Relaxed structures: VNbS4

In VNbS4, a fraction x of the Nb atoms was replaced by Ta. Every composition used one cell of 12 atoms with 2 of these sites, and the atoms and the lattice relaxed.

VTaS4 (Cmmm), spin-polarized, relaxed in PBEsol (Quantum ESPRESSO):
{"group": "Cmmm", "cell": {"a": 8.185, "b": 8.269, "c": 3.24}, "sites": [["S", "4h", 0.1987, 0, 0.5], ["S", "4i", 0, 0.2873, 0], ["Ta", "2c", 0, 0.5, 0.5], ["V", "2a", 0, 0, 0]]}
